Relaxed structures from a DFT study of Sn on S's site in CdS (F-43m)

They can include metastable forms and reference structures, such as a clean host or a free molecule. Learned potentials proposed many of the starting structures, and made any amorphous part.

A periodic cell (Cd27S26Sn, charge +2), relaxed in r2SCAN:
54
Lattice="-8.8163 0 8.8163 0 8.8163 8.8163 -8.8163 8.8163 0" pbc="T T T"
Cd -5.838 5.853 0.088
Cd -0.553 3.253 2.907
Cd -8.724 5.855 2.979
Cd -3.067 6.019 2.971
S -7.322 7.466 4.326
S -10.298 10.275 4.332
S -4.398 4.394 4.403
Cd -5.812 6.029 5.733
Cd -2.982 2.875 5.853
Cd -11.729 5.9 5.906
Cd -8.788 8.859 5.852
Cd -8.81 14.525 5.856
Cd -5.755 11.662 5.99
Cd -2.698 8.7 6.103
S -7.514 4.684 7.077
S -10.346 7.482 7.303
S -10.279 13.089 7.349
S -4.351 7.248 7.417
S -7.32 10.244 7.366
S -13.33 10.298 7.354
Cd -6.003 3.239 8.286
Cd -0.236 8.363 8.586
Cd -8.872 6.025 8.754
Cd -5.864 8.768 8.816
Cd -11.8 8.875 8.846
Cd -3.003 11.723 8.783
Cd -11.78 14.512 8.827
Cd -8.77 11.697 8.861
S -10.517 4.647 10.119
S -7.337 7.301 10.29
S -13.312 7.464 10.312
S -10.265 10.244 10.308
S -4.415 10.256 10.271
S -7.329 13.191 10.303
S -10.352 16.003 10.333
S -13.352 12.94 10.39
Sn -15.473 11.32 10.954
Cd -2.987 8.788 11.723
Cd -5.856 5.924 11.761
Cd -8.809 8.771 11.761
Cd -5.866 11.734 11.761
Cd -11.628 11.668 11.878
Cd -14.463 8.976 11.993
S -16.063 12.937 13.074
S -7.357 10.258 13.213
S -10.27 13.275 13.236
S -13.222 16.14 13.236
S -10.211 7.243 13.263
S -12.888 10.247 13.553
Cd -8.837 11.734 14.623
Cd -5.91 8.796 14.655
S -16.118 16.005 16.099
S -13.215 13.267 16.177
S -10.102 10.314 16.334

A periodic cell (Cd64S63Sn, charge +2), relaxed in r2SCAN:
128
Lattice="-11.755 0 11.755 0 11.755 11.755 -11.755 11.755 0" pbc="T T T"
Cd -8.778 8.835 0.097
Cd -3.11 6.043 2.938
Cd -0.573 3.302 2.958
Cd -8.794 5.88 2.96
Cd -11.662 8.833 2.978
Cd -5.904 8.889 2.99
S -4.396 4.409 4.39
S -7.328 7.351 4.423
S -10.212 10.361 4.383
S -13.22 13.224 4.351
Cd -2.976 2.904 5.871
Cd -5.862 5.873 5.878
Cd -2.854 8.74 5.93
Cd -14.688 8.845 5.867
Cd -8.76 8.884 5.855
Cd -11.693 11.779 5.851
Cd -11.778 17.569 5.886
Cd -8.67 14.589 5.992
Cd -5.644 11.602 6.113
S -7.355 4.415 7.343
S -10.332 7.474 7.257
S -13.244 10.372 7.289
S -16.201 13.206 7.322
S -13.201 16.079 7.333
S -4.367 7.292 7.382
S -7.288 10.212 7.444
S -10.251 13.198 7.375
Cd -8.792 6.055 8.633
Cd -5.899 2.913 8.79
Cd -14.714 5.944 8.797
Cd -17.648 8.85 8.827
Cd -11.794 8.911 8.768
Cd -8.783 11.727 8.842
Cd -14.707 11.786 8.812
Cd -5.88 14.696 8.816
Cd -14.669 17.552 8.838
Cd -11.708 20.452 8.78
Cd -5.814 8.742 8.898
Cd -2.877 11.72 8.875
Cd -11.715 14.659 8.852
Cd -8.794 17.628 8.873
S -10.47 4.689 10.007
S -13.288 7.475 10.229
S -7.356 7.286 10.333
S -10.289 10.28 10.286
S -4.359 10.254 10.34
S -16.235 10.38 10.276
S -13.218 13.21 10.291
S -7.333 13.225 10.289
S -19.185 13.254 10.303
S -16.171 16.08 10.305
S -10.269 16.149 10.302
S -13.212 19.056 10.297
Cd -8.914 3.275 11.209
Cd -0.313 11.399 11.437
Cd -11.806 6.04 11.694
Cd -8.821 8.831 11.747
Cd -14.748 8.918 11.716
Cd -5.884 11.742 11.746
Cd -3.054 14.716 11.692
Cd -17.629 17.553 11.736
Cd -17.68 11.8 11.816
Cd -11.745 11.751 11.762
Cd -14.659 14.658 11.796
Cd -8.8 14.682 11.774
Cd -11.729 17.613 11.782
Cd -14.73 20.45 11.803
S -13.456 4.653 13.05
S -10.277 7.339 13.224
S -16.251 7.47 13.176
S -13.22 10.278 13.218
S -7.352 10.278 13.22
S -10.284 13.219 13.227
S -4.424 13.233 13.207
S -13.21 16.15 13.243
S -7.341 16.175 13.222
S -10.267 19.092 13.245
S -19.137 10.37 13.303
S -16.135 13.198 13.26
S -19.215 15.893 13.343
S -16.227 19.003 13.257
S -13.244 21.978 13.262
Sn -21.344 14.301 13.886
Cd -8.793 5.938 14.689
Cd -11.754 8.828 14.682
Cd -5.899 8.81 14.688
Cd -14.667 11.725 14.723
Cd -8.82 11.755 14.689
Cd -2.986 11.75 14.664
Cd -11.738 14.683 14.71
Cd -5.893 14.7 14.689
Cd -14.638 17.633 14.715
Cd -20.377 11.916 14.907
Cd -17.5 14.598 14.853
S -21.931 15.893 16.01
S -13.175 7.282 16.141
S -13.212 19.157 16.146
S -16.179 22.033 16.137
S -16.067 10.214 16.22
S -10.289 10.277 16.156
S -13.221 13.223 16.176
S -7.356 13.226 16.154
S -16.124 16.209 16.2
S -10.289 16.176 16.167
S -19.095 19.081 16.172
S -18.786 13.167 16.477
Cd -8.821 8.814 17.612
Cd -11.761 11.743 17.625
Cd -5.908 11.727 17.603
Cd -14.69 14.692 17.633
Cd -8.821 14.703 17.616
Cd -11.76 17.662 17.603
Cd -17.603 17.651 17.666
S -22.005 19.004 19.04
S -13.17 10.252 19.146
S -10.302 13.235 19.083
S -19.078 16.201 19.13
S -13.272 16.236 19.059
S -16.177 19.171 19.095
S -19.131 22.038 19.09
S -16.045 13.246 19.221
Cd -11.821 14.721 20.447
Cd -8.842 11.761 20.531
S -16.201 16.231 21.996
S -22 21.977 22.018
S -13.183 13.294 22.075
S -19.122 19.154 22.055
Cd -17.661 17.66 23.503

A periodic cell (Cd27S26Sn, charge +4), relaxed in r2SCAN:
54
Lattice="-8.8163 0 8.8163 0 8.8163 8.8163 -8.8163 8.8163 0" pbc="T T T"
Cd -5.591 8.525 3.212
S -10.148 10.392 4.276
S -4.266 4.34 4.358
Cd -1.445 4.312 4.356
S -7.366 7.282 4.363
Cd -5.851 5.844 5.83
Cd -8.762 8.792 5.878
Cd -5.844 11.704 5.866
Cd -11.932 11.517 6.055
S -10.24 13.151 7.207
S -7.374 4.368 7.273
S -10.245 7.295 7.295
S -4.348 7.265 7.287
S -7.288 10.23 7.302
S -13.331 10.103 7.452
Cd -5.626 3.226 8.55
Cd -0.285 8.515 8.516
Cd -8.767 5.881 8.78
Cd -11.602 8.785 8.792
Cd -5.816 8.756 8.761
Cd -8.756 11.678 8.765
Cd -2.925 11.704 8.783
Cd -5.852 14.502 8.783
Cd -11.718 14.653 8.791
S -13.313 7.398 10.106
S -7.298 7.289 10.239
S -4.354 10.23 10.231
S -10.215 10.234 10.261
S -7.312 13.125 10.258
S -13.165 13.177 10.305
S -10.246 16.095 10.3
S -10.136 4.25 10.402
Sn -17.206 11.322 11.328
Cd -11.898 6.019 11.518
Cd -5.842 5.879 11.705
Cd -8.753 8.753 11.696
Cd -2.933 8.792 11.702
Cd -11.644 11.71 11.713
Cd -5.822 11.673 11.693
Cd -8.772 14.574 11.704
S -16.275 13.062 13.076
S -10.243 7.177 13.174
S -7.314 10.234 13.155
S -13.162 10.284 13.187
S -10.255 13.187 13.189
S -13.168 16.11 13.181
Cd -5.854 8.777 14.54
Cd -8.78 11.707 14.572
Cd -11.705 14.656 14.643
Cd -11.722 8.768 14.657
Cd -17.403 14.812 14.819
S -10.25 10.286 16.097
S -13.16 13.165 16.103
S -15.997 16.2 16.238

A periodic cell (Cd27S26Sn, charge +3, atomic moments summing to 0.5 μB), relaxed in r2SCAN:
54
Lattice="-8.8163 0 8.8163 0 8.8163 8.8163 -8.8163 8.8163 0" pbc="T T T"
Cd -5.851 5.793 0.081
Cd -5.88 2.916 3.005
Cd -2.921 5.824 3.024
Cd -0.324 3.209 3.251
S -7.482 7.657 4.099
S -10.38 10.226 4.428
S -4.468 4.403 4.558
Cd -6.052 6.243 5.521
Cd -2.922 8.737 5.938
Cd -8.825 8.855 5.919
Cd -11.682 11.754 5.905
Cd -8.733 14.651 5.943
Cd -5.85 11.705 5.991
S -7.535 4.723 7.021
S -4.468 7.199 7.339
S -10.322 7.373 7.314
S -7.335 10.227 7.39
S -10.248 13.157 7.422
Cd -5.258 4.101 7.621
S -13.383 10.355 7.598
Cd -0.35 8.508 8.549
Cd -8.861 5.958 8.832
Cd -5.877 8.754 8.842
Cd -3 11.738 8.845
Cd -11.711 14.66 8.832
Cd -11.665 8.778 8.887
Cd -8.749 11.689 8.901
Sn -14.953 10.867 9.706
S -13.401 12.978 10.21
S -10.299 4.394 10.259
S -13.139 7.252 10.294
S -7.352 7.306 10.316
S -10.259 10.248 10.347
S -4.465 10.281 10.289
S -10.398 16.14 10.349
S -7.334 13.191 10.357
Cd -8.832 14.668 11.727
Cd -5.93 5.855 11.778
Cd -14.394 8.829 11.776
Cd -8.812 8.759 11.82
Cd -3.107 8.812 11.778
Cd -11.678 11.718 11.812
S -10.328 13.28 13.211
S -10.252 7.259 13.312
S -13.134 10.304 13.341
S -7.357 10.259 13.267
S -16.116 13.132 13.271
S -13.306 16.133 13.269
Cd -8.874 11.744 14.614
Cd -5.929 8.821 14.736
Cd -11.8 14.703 14.714
S -10.306 10.32 16.174
S -13.218 13.22 16.191
S -16.114 16.136 16.272

A periodic cell (Cd27S26Sn, charge +3, atomic moments summing to 0.5 μB), relaxed in r2SCAN:
54
Lattice="-8.8163 0 8.8163 0 8.8163 8.8163 -8.8163 8.8163 0" pbc="T T T"
Cd -5.851 5.835 0.072
Cd -5.836 2.987 2.974
Cd -8.763 5.837 2.984
Cd -5.435 8.533 3.267
Cd -9.18 11.943 3.622
S -4.313 4.429 4.412
S -7.347 7.432 4.369
S -10.456 10.16 4.619
Cd -8.702 3.066 5.774
Cd -5.751 6.027 5.793
Cd -5.891 0.047 5.879
Cd -11.738 5.92 5.888
Cd -8.737 14.647 5.934
Cd -8.772 8.807 5.978
Cd -5.841 11.726 5.976
Cd -11.863 11.764 6.042
S -7.302 4.623 7.202
S -10.305 7.364 7.379
S -4.306 7.386 7.397
S -7.324 10.285 7.391
S -10.267 13.218 7.375
S -13.318 10.271 7.467
Cd -0.404 8.178 8.581
Cd -5.864 3.168 8.659
Cd -8.724 6.038 8.772
Cd -5.839 8.845 8.832
Cd -11.7 8.883 8.845
Cd -8.787 11.771 8.844
Cd -3.068 11.807 8.856
Cd -11.834 14.562 8.856
Sn -8.516 2.246 9.586
S -10.061 4.283 10.248
S -13.101 7.284 10.281
S -7.298 7.386 10.306
S -10.246 10.306 10.306
S -4.397 10.304 10.32
S -7.325 13.217 10.321
S -13.291 13.154 10.353
S -10.428 16.01 10.428
Cd -8.752 8.882 11.742
Cd -11.681 11.778 11.748
Cd -11.65 5.911 11.831
Cd -5.877 5.922 11.76
Cd -3.044 8.804 11.799
S -7.308 10.32 13.23
S -10.138 7.347 13.26
S -13.091 10.333 13.327
S -16.083 13.189 13.272
S -10.294 13.251 13.25
S -13.275 16.146 13.286
Cd -11.681 8.747 14.68
S -13.199 13.258 16.171
S -16.094 16.133 16.206
S -10.027 10.421 16.372

A periodic cell (Cd27S26Sn, charge +4), relaxed in HSE06:
54
Lattice="-8.8163 0 8.8163 0 8.8163 8.8163 -8.8163 8.8163 0" pbc="T T T"
Cd -5.882 5.819 0.064
Cd -5.877 2.932 2.945
Cd -8.761 5.823 2.942
Cd -2.98 5.927 3.087
Cd -5.52 8.475 3.302
Cd -0.313 3.259 3.486
S -4.366 4.325 4.454
S -7.34 7.283 4.474
S -10.297 10.197 4.452
Cd -5.736 5.922 5.84
Cd -2.962 8.675 5.853
Cd -8.768 8.819 5.943
Cd -11.705 11.689 5.944
Cd -5.873 11.696 5.956
Cd -8.742 14.629 5.955
S -10.32 7.368 7.321
S -13.201 10.199 7.348
S -7.43 4.304 7.448
S -4.357 7.293 7.433
S -7.331 10.257 7.387
S -10.259 13.185 7.384
Cd -5.349 3.258 8.522
Cd -0.324 8.288 8.507
Cd -8.824 6.127 8.811
Cd -5.876 8.807 8.827
Cd -8.795 11.726 8.849
Cd -3.192 11.771 8.826
Cd -11.701 8.822 8.869
Cd -11.695 14.631 8.894
Sn -8.499 2.634 9.133
S -10.185 4.297 10.208
S -13.165 7.281 10.3
S -7.324 7.354 10.315
S -10.259 10.258 10.312
S -4.431 10.255 10.31
S -7.334 13.186 10.308
S -13.185 13.229 10.396
S -10.295 16.124 10.383
Cd -5.876 5.937 11.775
Cd -8.81 8.81 11.759
Cd -2.998 8.821 11.766
Cd -11.688 11.703 11.768
S -7.332 10.259 13.208
S -10.318 13.259 13.208
S -13.226 16.164 13.237
S -10.197 7.291 13.281
S -13.146 10.275 13.309
S -16.065 13.222 13.279
Cd -8.813 11.778 14.446
Cd -5.885 8.82 14.645
Cd -11.773 14.713 14.689
S -13.25 13.254 16.141
S -16.078 16.125 16.171
S -10.176 10.385 16.278

A periodic cell (Cd27S26Sn, charge +3, net moment 1 μB), relaxed in HSE06:
54
Lattice="-8.8163 0 8.8163 0 8.8163 8.8163 -8.8163 8.8163 0" pbc="T T T"
Cd -5.892 5.885 0.036
Sn -8.518 9.558 2.277
Cd -5.838 2.973 2.982
Cd -8.702 5.773 3.061
Cd -5.821 8.659 3.168
S -10.061 10.247 4.293
S -4.321 4.41 4.433
S -7.313 7.227 4.599
Cd -5.851 0.076 5.836
Cd -8.762 2.988 5.841
Cd -11.739 5.897 5.911
Cd -11.661 11.839 5.912
Cd -5.88 11.77 5.917
Cd -5.764 5.819 5.996
Cd -8.723 8.779 6.037
S -13.103 10.288 7.3
S -7.331 4.378 7.424
S -10.298 7.375 7.368
S -4.316 7.388 7.387
S -7.295 10.302 7.39
S -10.147 13.25 7.358
Cd -5.455 3.258 8.543
Cd -2.878 5.859 8.738
Cd -8.771 5.975 8.802
Cd -5.839 8.836 8.843
Cd -3.036 11.801 8.8
Cd -11.698 8.848 8.877
Cd -8.749 11.749 8.877
S -10.457 4.611 10.167
S -7.322 7.382 10.288
S -13.31 7.45 10.268
S -10.243 10.303 10.308
S -4.394 10.318 10.306
S -7.303 13.228 10.325
S -13.093 13.311 10.326
S -10.02 16.363 10.419
Cd -5.84 5.975 11.723
Cd -11.859 6.044 11.763
Cd -8.784 8.848 11.765
Cd -3.066 8.863 11.797
Cd -11.679 11.752 11.773
Cd -9.181 3.635 11.948
S -10.27 7.375 13.222
S -7.325 10.317 13.227
S -13.284 10.358 13.171
S -16.094 13.273 13.201
S -10.289 13.244 13.255
S -13.199 16.177 13.255
Cd -8.747 5.937 14.645
Cd -11.833 8.858 14.562
S -10.429 10.42 16.017
S -16.106 16.195 16.133
S -13.27 13.28 16.151
Cd -9.218 8.582 16.986

A periodic cell (Cd27S26Sn, charge +2), relaxed in HSE06:
54
Lattice="-8.8163 0 8.8163 0 8.8163 8.8163 -8.8163 8.8163 0" pbc="T T T"
Cd -5.74 5.731 0.106
Cd -2.966 0.027 2.938
Cd -8.78 5.936 2.854
Cd -2.776 5.66 3.049
Cd -0.244 3.193 3.394
S -7.328 7.432 4.285
S -4.395 4.302 4.496
S -10.339 10.228 4.544
Cd -5.9 5.968 5.718
Cd -3.112 8.686 5.706
Cd -8.739 8.767 5.917
Cd -5.83 11.671 5.911
Cd -11.752 11.746 6.007
Cd -8.791 14.707 6.08
S -7.486 4.55 7.161
S -10.29 7.338 7.328
S -4.442 7.281 7.336
S -7.324 10.252 7.372
S -10.281 13.181 7.475
S -13.448 10.189 7.632
Cd -5.677 3.611 8.447
Cd -8.858 5.918 8.844
Cd -5.87 8.783 8.823
Cd -3.018 11.774 8.821
Cd -11.683 8.703 8.928
Cd -8.765 11.69 8.886
Cd -11.723 14.771 8.864
Sn -15.57 9.532 9.184
S -10.248 16.299 10.229
S -10.163 4.235 10.27
S -12.969 7.065 10.35
S -7.362 7.326 10.296
S -10.269 10.236 10.325
S -4.42 10.269 10.287
S -7.319 13.177 10.328
S -13.214 13.282 10.331
Cd -14.504 8.692 11.603
Cd -11.734 11.723 11.749
Cd -5.913 5.928 11.791
Cd -8.832 8.761 11.794
Cd -5.878 11.705 11.793
S -13.284 10.266 13.117
S -10.294 13.297 13.1
S -7.362 10.237 13.248
S -13.205 16.163 13.231
S -10.221 7.243 13.313
S -16.115 13.273 13.372
Cd -5.901 8.759 14.629
Cd -8.875 11.779 14.553
Cd -11.725 14.68 14.67
S -10.635 10.451 15.808
S -13.207 13.214 16.11
S -16.011 16.204 16.411
Cd -9.373 9.065 17.314

A periodic cell (Cd27S26Sn, charge +1, net moment 3 μB), relaxed in HSE06:
54
Lattice="-8.8163 0 8.8163 0 8.8163 8.8163 -8.8163 8.8163 0" pbc="T T T"
Cd -5.875 2.939 2.936
Cd -2.943 5.886 2.952
Cd -5.664 8.608 3.149
Cd -0.214 3.153 3.152
S -4.406 4.404 4.407
S -7.372 7.318 4.433
S -10.314 10.254 4.44
Cd -2.936 2.963 5.876
Cd -11.753 5.89 5.875
Cd -5.862 5.885 5.87
Cd -0.012 5.884 5.88
Cd -8.809 8.826 5.91
Cd -5.879 11.759 5.907
S -7.367 4.436 7.313
S -10.284 7.341 7.347
S -4.399 7.339 7.342
S -13.19 10.255 7.314
S -10.279 13.218 7.349
S -7.338 10.28 7.356
Cd -5.658 3.155 8.599
Cd -0.212 8.605 8.602
Cd -8.811 5.906 8.819
Cd -2.93 5.884 8.8
Cd -11.722 8.827 8.82
Cd -5.87 8.811 8.815
Cd -8.809 11.752 8.82
Cd -2.966 11.759 8.817
Cd -5.88 14.668 8.818
S -10.317 4.436 10.262
S -13.197 7.318 10.256
S -7.344 7.346 10.286
Sn -16.165 10.303 10.281
S -10.276 10.282 10.291
S -4.411 10.282 10.282
S -7.342 13.213 10.287
S -13.188 13.253 10.309
S -10.308 16.133 10.314
Cd -2.969 8.827 11.748
Cd -8.809 14.667 11.749
Cd -5.879 5.908 11.751
Cd -8.815 8.814 11.756
Cd -11.724 11.76 11.753
S -10.287 7.341 13.228
S -7.347 10.284 13.216
S -10.285 13.227 13.228
S -13.22 16.16 13.224
S -13.195 10.313 13.251
S -16.137 13.251 13.256
Cd -11.753 8.816 14.692
Cd -5.88 8.828 14.657
Cd -8.812 11.759 14.664
S -10.31 10.313 16.136
S -16.131 16.134 16.136
S -13.217 13.227 16.159

A periodic cell (Cd27S26Sn, net moment 2 μB), relaxed in HSE06:
54
Lattice="-8.8163 0 8.8163 0 8.8163 8.8163 -8.8163 8.8163 0" pbc="T T T"
Cd -8.794 5.915 2.919
Cd -2.953 5.867 2.94
Cd -0.173 3.094 3.109
Cd -5.724 8.829 3.121
S -4.397 4.374 4.412
S -7.327 7.316 4.438
S -10.309 10.233 4.439
Cd -11.755 5.895 5.874
Cd -5.865 5.863 5.859
Cd -2.933 8.722 5.879
Cd -8.784 8.797 5.891
Cd -11.749 11.742 5.881
Cd -8.806 14.678 5.9
S -7.379 4.434 7.299
S -13.195 10.235 7.317
S -10.281 13.192 7.349
S -10.286 7.347 7.353
S -4.408 7.295 7.362
S -7.333 10.279 7.353
Cd -5.73 3.093 8.622
Cd -14.705 5.917 8.841
Cd -8.812 5.894 8.818
Cd -11.752 8.799 8.85
Cd -5.861 8.812 8.807
Cd -8.804 11.748 8.826
Cd -11.728 14.679 8.825
S -10.315 4.426 10.263
S -13.205 7.329 10.318
S -7.344 7.347 10.285
Sn -16.151 10.235 10.298
S -10.282 10.279 10.294
S -4.405 10.282 10.277
S -13.2 13.229 10.296
S -7.341 13.22 10.287
S -10.287 16.156 10.257
Cd -5.882 5.886 11.744
Cd -2.943 8.801 11.722
Cd -5.879 11.752 11.746
Cd -8.825 8.814 11.764
Cd -11.738 11.762 11.77
S -10.266 7.295 13.218
S -7.35 10.283 13.218
S -10.278 13.267 13.2
S -13.226 16.16 13.211
S -13.105 10.324 13.343
S -16.135 13.236 13.257
Cd -5.901 8.801 14.675
Cd -14.667 11.763 14.722
Cd -8.84 11.771 14.653
S -10.397 10.337 16.045
S -16.173 16.147 16.146
S -13.236 13.268 16.178
Cd -8.973 8.844 17.445
Cd -11.779 11.77 17.611

A periodic cell (Cd27S26Sn, charge -1, net moment 1 μB), relaxed in HSE06:
54
Lattice="-8.8163 0 8.8163 0 8.8163 8.8163 -8.8163 8.8163 0" pbc="T T T"
Cd -2.945 5.866 2.949
Cd -11.702 8.843 2.919
Cd -5.838 8.707 3.018
S -4.396 4.372 4.411
S -10.248 10.338 4.375
S -7.374 7.257 4.475
Cd -8.81 8.839 5.84
Cd -11.753 5.886 5.878
Cd -5.849 5.863 5.865
Cd -0.03 5.864 5.882
Cd -14.698 8.842 5.914
Cd -2.939 8.798 5.875
Cd -11.756 11.705 5.872
S -7.402 4.486 7.278
S -4.406 7.32 7.347
S -10.311 7.402 7.332
S -7.34 10.278 7.347
S -10.294 13.185 7.338
S -13.257 10.34 7.379
Cd -0.042 8.701 8.729
Cd -5.893 3.18 8.812
Cd -14.678 5.874 8.806
Cd -8.844 5.929 8.789
Cd -2.929 5.864 8.794
Cd -11.804 8.843 8.83
Cd -5.868 8.811 8.809
Cd -8.81 11.753 8.82
S -10.334 4.473 10.241
S -13.175 7.275 10.275
S -7.341 7.346 10.288
Sn -16.168 10.217 10.278
S -10.285 10.279 10.292
S -4.402 10.279 10.28
S -7.344 13.214 10.285
S -13.164 13.292 10.336
S -10.335 16.089 10.292
Cd -5.879 11.753 11.747
Cd -8.789 3.178 11.766
Cd -8.819 8.813 11.761
Cd -11.776 11.733 11.778
Cd -8.832 14.69 11.761
Cd -14.654 14.751 11.785
S -10.285 7.321 13.219
S -7.346 10.28 13.224
S -10.296 13.204 13.234
S -13.188 16.223 13.245
S -13.179 10.253 13.271
S -16.095 13.305 13.297
Cd -14.663 11.734 14.682
Cd -8.838 11.733 14.711
S -10.327 10.25 16.114
S -16.133 16.072 16.09
S -13.202 13.203 16.162
Cd -11.722 11.73 17.613

A periodic cell (Cd27S26Sn, charge -2), relaxed in HSE06:
54
Lattice="-8.8163 0 8.8163 0 8.8163 8.8163 -8.8163 8.8163 0" pbc="T T T"
Cd -5.875 2.949 2.939
Cd -5.877 8.762 2.93
Cd -0.076 2.996 3.018
Cd -8.836 5.879 2.962
Cd -11.743 8.808 2.951
S -4.408 4.421 4.406
S -7.374 7.29 4.455
S -10.358 10.254 4.485
Cd -8.808 2.936 5.926
Cd -2.936 2.976 5.873
Cd -5.872 5.909 5.87
Cd -14.682 8.81 5.891
Cd -8.823 8.808 5.864
S -7.338 4.469 7.284
S -4.4 7.364 7.335
S -13.14 10.254 7.269
S -7.349 10.281 7.346
S -10.281 13.237 7.347
S -10.274 7.319 7.353
Cd -5.782 2.999 8.738
Cd -11.709 2.937 8.819
Cd -8.806 5.834 8.822
Cd -14.671 5.881 8.793
Cd -2.933 5.912 8.802
Cd -11.764 8.807 8.804
Cd -5.875 8.822 8.814
Cd -8.816 11.765 8.813
Cd -8.823 17.57 8.814
S -10.35 4.471 10.287
S -13.171 7.287 10.251
S -7.343 7.341 10.286
S -10.284 10.281 10.28
S -4.405 10.28 10.293
Sn -16.161 10.396 10.273
S -7.345 13.223 10.286
S -13.148 13.294 10.289
S -10.337 16.099 10.321
Cd -14.696 14.658 11.75
Cd -11.758 5.909 11.76
Cd -8.816 8.822 11.754
Cd -11.794 11.756 11.754
S -10.292 7.362 13.232
S -13.201 10.282 13.244
S -7.339 10.279 13.225
S -10.287 13.185 13.237
S -13.226 16.136 13.225
S -16.158 13.289 13.291
Cd -14.694 11.755 14.649
Cd -8.821 5.909 14.694
Cd -11.757 8.876 14.688
Cd -11.751 14.682 14.696
S -10.31 10.277 16.137
S -16.129 16.102 16.111
S -13.214 13.186 16.156

A periodic cell (Cd27S26Sn, charge +1, net moment 1 μB), relaxed in HSE06:
54
Lattice="-8.8163 0 8.8163 0 8.8163 8.8163 -8.8163 8.8163 0" pbc="T T T"
Cd -5.925 5.923 0.047
Cd -2.783 2.807 0.073
Cd -8.825 5.895 2.956
Cd -11.723 8.783 2.986
Cd -6.317 9.293 3.02
Cd -3.427 6.354 3.109
Cd -8.434 11.417 3.609
S -4.4 4.422 4.319
S -7.422 7.42 4.413
S -10.292 10.125 4.614
Cd -2.911 2.992 5.821
Cd -0.071 5.844 5.825
Cd -5.878 5.966 5.75
Cd -3.047 8.793 5.751
Cd -11.716 5.855 5.984
Cd -8.84 8.661 6.129
Cd -5.714 11.788 6.144
S -7.325 4.465 7.155
S -4.412 7.324 7.31
S -13.169 10.27 7.264
S -10.304 13.223 7.346
S -7.326 10.259 7.422
S -10.294 7.211 7.609
Cd -5.617 3.202 8.496
Cd -0.268 8.566 8.456
Cd -2.956 5.892 8.804
Cd -5.843 8.783 8.849
Cd -8.827 11.764 8.819
Cd -8.678 5.727 8.902
Cd -11.788 8.86 8.874
Sn -7.853 1.905 9.71
S -9.593 3.713 10.245
S -7.297 7.29 10.33
S -13.552 7.669 10.306
S -4.353 10.231 10.32
S -10.294 10.305 10.308
S -13.205 13.235 10.289
S -7.372 13.229 10.297
S -10.3 16.143 10.268
Cd -8.801 8.819 11.697
Cd -5.883 11.737 11.684
Cd -11.758 11.77 11.791
Cd -14.645 14.687 11.814
S -10.313 7.321 13.135
S -7.318 10.251 13.17
S -13.295 10.364 13.247
S -10.298 13.248 13.235
S -13.157 16.112 13.289
S -15.983 13.256 13.454
Cd -5.87 8.808 14.65
Cd -8.797 11.73 14.596
S -10.376 10.257 15.939
S -16.159 16.096 16.059
S -13.083 13.247 16.426

A periodic cell (Cd27S26Sn, charge +4), relaxed in DD-RSH-CAM:
54
Lattice="-8.8163 0 8.8163 0 8.8163 8.8163 -8.8163 8.8163 0" pbc="T T T"
Cd -5.881 5.821 0.064
Cd -5.875 2.932 2.947
Cd -8.761 5.825 2.943
Cd -2.969 5.916 3.076
Cd -5.537 8.491 3.286
Cd -0.308 3.255 3.481
S -10.296 10.195 4.45
S -4.364 4.329 4.455
S -7.337 7.282 4.476
Cd -5.747 5.911 5.851
Cd -2.952 8.686 5.863
Cd -8.768 8.818 5.941
Cd -11.706 11.683 5.944
Cd -5.872 11.695 5.954
Cd -8.736 14.63 5.954
S -10.323 7.371 7.319
S -13.203 10.196 7.349
S -4.354 7.292 7.429
S -7.331 10.257 7.387
S -10.261 13.189 7.382
S -7.443 4.296 7.459
Cd -5.354 3.253 8.528
Cd -0.319 8.293 8.512
Cd -8.826 6.13 8.809
Cd -5.874 8.805 8.827
Cd -8.796 11.726 8.848
Cd -3.194 11.772 8.824
Cd -11.703 8.82 8.87
Cd -11.695 14.632 8.899
Sn -8.505 2.639 9.127
S -10.175 4.289 10.195
S -13.163 7.28 10.302
S -7.323 7.355 10.315
S -10.259 10.258 10.312
S -4.431 10.256 10.31
S -7.334 13.186 10.309
S -13.186 13.229 10.399
S -10.294 16.126 10.385
Cd -5.875 5.937 11.776
Cd -8.811 8.808 11.761
Cd -2.998 8.819 11.766
Cd -11.69 11.703 11.769
S -7.332 10.259 13.208
S -10.32 13.262 13.205
S -13.226 16.165 13.237
S -10.201 7.289 13.283
S -13.145 10.273 13.311
S -16.062 13.221 13.277
Cd -8.815 11.779 14.444
Cd -5.884 8.818 14.645
Cd -11.773 14.713 14.688
S -13.252 13.256 16.14
S -16.076 16.128 16.172
S -10.167 10.396 16.287

A periodic cell (Cd27S26Sn, charge +3, net moment 1 μB), relaxed in DD-RSH-CAM:
54
Lattice="-8.8163 0 8.8163 0 8.8163 8.8163 -8.8163 8.8163 0" pbc="T T T"
Cd -5.892 5.884 0.035
Sn -8.532 9.545 2.287
Cd -5.837 2.973 2.983
Cd -8.704 5.775 3.059
Cd -5.814 8.657 3.17
S -10.055 10.245 4.282
S -4.317 4.409 4.435
S -7.316 7.231 4.595
Cd -5.849 0.075 5.838
Cd -8.762 2.99 5.841
Cd -11.739 5.896 5.912
Cd -11.652 11.831 5.907
Cd -5.88 11.77 5.917
Cd -5.765 5.821 5.994
Cd -8.725 8.78 6.036
S -13.101 10.289 7.299
S -7.329 4.378 7.425
S -10.299 7.377 7.367
S -4.311 7.386 7.389
S -7.295 10.302 7.391
S -10.149 13.253 7.356
Cd -5.466 3.243 8.558
Cd -11.685 14.681 8.75
Cd -8.772 5.975 8.8
Cd -5.838 8.834 8.842
Cd -3.036 11.802 8.8
Cd -11.698 8.848 8.876
Cd -8.75 11.75 8.876
S -10.461 4.617 10.163
S -7.322 7.381 10.288
S -13.311 7.452 10.264
S -10.243 10.304 10.307
S -4.393 10.318 10.306
S -7.304 13.229 10.325
S -13.092 13.312 10.325
S -10.018 16.37 10.42
Cd -5.838 5.973 11.723
Cd -11.861 6.046 11.762
Cd -8.785 8.847 11.766
Cd -3.068 8.86 11.799
Cd -11.679 11.753 11.773
Cd -9.185 3.639 11.947
S -10.269 7.372 13.227
S -7.325 10.317 13.227
S -13.284 10.362 13.17
S -16.091 13.272 13.199
S -10.29 13.245 13.255
S -13.2 16.175 13.257
Cd -8.74 5.935 14.647
Cd -11.836 8.86 14.56
S -10.433 10.424 16.012
S -16.103 16.197 16.135
S -13.271 13.28 16.151
Cd -9.222 8.582 16.981
